Orthorhombic Ba3SrO8 from first principles

Ba3SrO8 was derived from SrO2 (Immm) by replacing 75% of the Sr by Ba in an ordered pattern.

The geometry is from HSE06 (VASP, 520 eV cutoff) under symmetry constraints. Values from r2SCAN (VASP), the machine-learned potential SevenNet-l3i5 and PBEsol (VASP) follow a separate relaxation.

Computing times, on virtual CPUs of a shared AMD EPYC server
Method | k-points | One run
HSE06 (VASP) | 3×3×3 | 8 min on 16 CPUs
PBEsol (VASP) | 5×5×5 | 5.8 min on 1 CPU
r2SCAN (VASP) | 5×5×5 | 6.9 min on 2 CPUs
SevenNet-l3i5 | n/a | under 1 s on 1 CPU
One run is the wall time to compute the 12-atom cell from scratch, at fixed geometry with those k-points, plus any analysis of its bands, orbitals and charges, which differs between methods. Semilocal runs correct the energies, forces and stresses of HSE06 (VASP) for a coarse k-mesh, and a single run's time leaves them out.

A machine-learned potential finds that this structure, once disturbed, distorts and gains at least 17 meV per atom. The HSE06 k-mesh is coarse, which can put its gap about 0.05 eV off.

Method | Band gap (eV) | Formation energy (eV/atom) | Volume per atom (Å³)
HSE06 | 3.93 | −1.926 | 17.47
r2SCAN | 2.39 | −2.068 | 17.43
SevenNet-l3i5 | n/a | −1.826 | 18.02
PBEsol | 1.84 | −1.971 | 16.99

In HSE06 the gap is nearly direct in this ordered cell.

At 0 K, SevenNet-l3i5 finds it unstable against strain.

The crystal is orthorhombic (Fmmm). Its primitive cell in extended XYZ format, in Å:
12
Lattice="-4.4066 -4.6101 0 -4.4066 4.6101 0 -4.4066 0 -5.1592" pbc="T T T"
O -4.303 0.734 -2.58
O -6.61 -1.568 -5.101
O -8.917 0.734 -2.58
O -6.61 -1.568 -0.058
O -11.016 1.568 -5.101
O -8.71 -0.734 -2.58
O -2.203 1.568 -0.058
O -4.51 -0.734 -2.58
Ba 0 0 0
Ba -6.61 2.305 -2.58
Ba -4.407 0 0
Sr -6.61 -2.305 -2.58

Ba has 8 O at 2.68 to 2.79 Å; Sr has 8 O at 2.62 to 2.63 Å.